Relaxed structures: LaYFe2CGe2

Films of LaYFe2CGe2 with (010) faces were cut to different thicknesses. Each has the bulk's composition, and bare surfaces. Indices refer to the conventional cell of the ordered crystal (Cm). The in-plane lattice was held at the bulk's, and all atoms relaxed.

LaYFe2CGe2 (Cm), relaxed in vdW-DF3-opt2 (Quantum ESPRESSO):
{"group": "Cm", "cell": {"a": 10.842, "b": 4.025, "c": 6.961, "beta": 128.78}, "sites": [["C", "2a", 0.0633, 0.5, 0.3101], ["Fe", "2a", 0.2527, 0.5, 0.3833], ["Fe", "2a", 0.3678, 0, 0.2134], ["Ge", "2a", 0.2306, 0.5, 0.0196], ["Ge", "2a", 0.3865, 0, 0.5683], ["La", "2a", 0.0006, 0, 0.9988], ["Y", "2a", 0.1126, 0, 0.5825]]}

The (010) surface of LaYFe2CGe2 (Cm), 4.0 Å film, relaxed in PBEsol (our DFT code):
14
Lattice="8.3673 -0.0001 0 -0.1203 6.9368 0 0 0 15.0062" pbc="T T F"
Ge 6.641 5.542 6.007
La 3.885 3.504 6.342
Ge 0.823 4.647 6.466
Fe 6.435 0.837 6.665
C 7.996 1.593 6.689
Y 2.722 6.868 7.01
Fe 1.062 2.41 7.215
Fe 5.186 5.878 7.791
Y 6.966 3.4 7.996
Fe 2.191 4.306 8.341
C 3.752 5.061 8.318
Ge 5.066 1.178 8.54
La 8.129 0.035 8.664
Ge 2.517 2.074 8.999

The (010) surface of LaYFe2CGe2 (Cm), 4.0 Å film, relaxed in vdW-DF3-opt2 (Quantum ESPRESSO):
14
Lattice="8.4479 -0.0077 0 -0.1277 6.9612 0 0 0 15.0062" pbc="T T F"
Ge 6.569 5.554 5.978
La 3.958 3.48 6.344
Ge 0.883 4.687 6.435
Fe 6.489 0.838 6.669
C 8.071 1.578 6.677
Y 2.786 6.899 7.034
Fe 1.069 2.427 7.161
Fe 5.229 5.904 7.846
Y 7.074 3.415 7.973
Fe 2.201 4.322 8.337
C 3.783 5.063 8.329
Ge 5.171 1.202 8.572
La 8.246 -0.004 8.662
Ge 2.409 2.077 9.028

The (010) surface of LaYFe2CGe2 (Cm), 4.0 Å film, relaxed in r2SCAN (our DFT code):
14
Lattice="8.5204 -0.0449 0 -0.1596 7.01 0 0 0 15.0062" pbc="T T F"
Ge 6.536 5.564 6.01
La 3.963 3.502 6.355
Ge 0.912 4.712 6.48
Fe 6.576 0.798 6.652
C 8.146 1.55 6.676
Fe 1.052 2.457 7.139
Y 2.784 6.925 7.09
Y 7.124 3.397 7.916
Fe 5.233 5.94 7.867
C 3.806 5.077 8.33
Fe 2.236 4.326 8.355
Ge 5.252 1.184 8.526
La 8.303 -0.025 8.651
Ge 2.356 2.082 8.996

The (010) surface of LaYFe2CGe2 (Cm), 6.0 Å film, spin-polarized, relaxed in PBEsol (our DFT code):
21
Lattice="8.3673 -0.0001 0 -0.1203 6.9368 0 0 0 17.0125" pbc="T T F"
La 4.193 3.355 6.4
Ge 6.262 5.597 6.41
Ge 0.949 4.729 6.484
Fe 6.204 0.953 6.578
C 7.731 1.768 6.618
Y 3.139 6.646 6.719
Fe 0.964 2.454 6.85
La 8.329 0.003 8.506
Ge 5.094 1.328 8.506
Ge 2.474 1.86 8.506
Y 7.267 3.414 8.506
Fe 2.066 4.236 8.506
C 3.64 5.018 8.506
Fe 5.182 5.869 8.506
Fe 0.964 2.454 10.163
Y 3.139 6.646 10.293
Fe 6.204 0.953 10.435
C 7.731 1.768 10.394
Ge 0.949 4.729 10.528
La 4.193 3.355 10.612
Ge 6.262 5.597 10.602

The (010) surface of LaYFe2CGe2 (Cm), 8.0 Å film, spin-polarized, relaxed in PBEsol (our DFT code):
28
Lattice="8.3673 -0.0001 0 -0.1203 6.9368 0 0 0 19.0187" pbc="T T F"
La 4.299 3.264 6.409
Ge 0.917 4.746 6.389
Ge 6.141 5.626 6.426
C 7.709 1.84 6.519
Fe 6.201 1.004 6.717
Fe 0.989 2.467 6.695
Y 3.18 6.643 6.764
La 8.333 0.014 8.374
Fe 2.032 4.264 8.393
Ge 2.37 1.931 8.529
Y 7.316 3.321 8.478
C 3.603 5.057 8.529
Fe 5.172 5.862 8.6
Ge 5.109 1.295 8.681
Ge 0.865 4.764 10.338
Fe 1.048 2.393 10.419
C 7.847 1.588 10.49
Ge 6.493 5.399 10.49
Y 3.073 6.789 10.541
Fe 6.276 0.796 10.625
La 4.089 3.482 10.645
Y 7.424 3.174 12.255
Fe 1.958 4.473 12.302
Fe 5.112 5.935 12.324
C 3.466 5.309 12.5
Ge 5.161 1.277 12.63
Ge 2.017 2.158 12.593
La 0.056 6.732 12.61

The (010) surface of LaYFe2CGe2 (Cm), 8.0 Å film, spin-polarized, relaxed in r2SCAN (our DFT code) (doubtful):
28
Lattice="8.5204 -0.0449 0 -0.1596 7.01 0 0 0 19.0187" pbc="T T F"
Ge 1.101 4.775 6.291
Ge 6.162 5.606 6.342
La 4.199 3.414 6.416
Fe 6.316 0.908 6.576
C 7.898 1.73 6.568
Fe 1.019 2.476 6.638
Y 3.174 6.741 6.722
La 8.349 6.901 8.347
Y 7.468 3.307 8.435
Fe 2.038 4.32 8.448
Ge 2.364 1.901 8.513
Ge 5.174 1.331 8.558
C 3.623 5.162 8.552
Fe 5.233 5.928 8.574
Fe 1.053 2.445 10.445
C 7.963 1.634 10.467
Ge 0.834 4.859 10.46
Ge 6.544 5.383 10.506
Fe 6.378 0.792 10.57
Y 3.128 6.834 10.584
La 4.168 3.419 10.672
Y 7.514 3.214 12.296
Fe 1.976 4.435 12.443
Fe 5.199 5.958 12.381
C 3.558 5.257 12.45
La -0.141 6.942 12.603
Ge 5.441 1.248 12.728
Ge 1.982 2.124 12.676

The (010) surface of LaYFe2CGe2 (Cm), 10.0 Å film, spin-polarized, relaxed in PBEsol (our DFT code):
35
Lattice="8.3673 -0.0001 0 -0.1203 6.9368 0 0 0 21.025" pbc="T T F"
La 4.152 3.38 6.434
Ge 0.932 4.72 6.428
Ge 6.231 5.575 6.425
Fe 6.223 0.956 6.603
C 7.777 1.748 6.553
Fe 1.012 2.43 6.648
Y 3.107 6.73 6.755
La 8.23 6.919 8.444
Ge 2.26 1.968 8.547
Y 7.371 3.29 8.499
Fe 2.014 4.325 8.492
C 3.595 5.108 8.502
Fe 5.189 5.867 8.534
Ge 5.103 1.29 8.55
Fe 6.247 0.876 10.512
C 7.82 1.689 10.512
Fe 1.067 2.403 10.512
La 4.158 3.463 10.512
Ge 0.871 4.729 10.512
Ge 6.407 5.468 10.512
Y 3.102 6.699 10.512
Ge 5.103 1.29 12.475
Ge 2.26 1.968 12.478
Y 7.371 3.29 12.526
Fe 2.014 4.325 12.533
C 3.595 5.108 12.523
Fe 5.189 5.867 12.491
La 8.23 6.919 12.581
Y 3.107 6.73 14.27
Fe 6.223 0.956 14.422
Fe 1.012 2.43 14.377
C 7.777 1.748 14.472
La 4.152 3.38 14.591
Ge 0.932 4.72 14.597
Ge 6.231 5.575 14.6

The (010) surface of LaYFe2CGe2 (Cm), 10.0 Å film, spin-polarized, relaxed in r2SCAN (our DFT code) (doubtful):
35
Lattice="8.5204 -0.0449 0 -0.1596 7.01 0 0 0 21.025" pbc="T T F"
Ge 6.498 5.412 6.335
La 4.18 3.504 6.397
Ge 0.904 4.805 6.351
Fe 6.354 0.718 6.641
C 7.892 1.668 6.666
Fe 0.984 2.487 6.708
Y 3.041 6.812 6.705
Fe 2.058 4.346 8.413
C 3.63 5.179 8.41
Fe 5.265 5.997 8.38
Ge 5.061 1.382 8.498
Ge 2.399 1.949 8.538
Y 7.435 3.298 8.513
La -0.114 6.951 8.5
Fe 6.292 0.922 10.512
C 7.917 1.721 10.512
Fe 1.081 2.389 10.512
La 4.191 3.537 10.512
Ge 0.944 4.763 10.512
Ge 6.394 5.512 10.512
Y 3.172 6.732 10.512
Ge 5.061 1.382 12.527
Ge 2.399 1.949 12.487
Y 7.435 3.298 12.512
La -0.114 6.951 12.525
Fe 2.058 4.346 12.612
C 3.63 5.179 12.615
Fe 5.265 5.997 12.645
Fe 0.984 2.487 14.316
Y 3.041 6.812 14.32
Fe 6.354 0.718 14.384
C 7.892 1.668 14.359
La 4.18 3.504 14.628
Ge 0.904 4.805 14.674
Ge 6.498 5.412 14.69
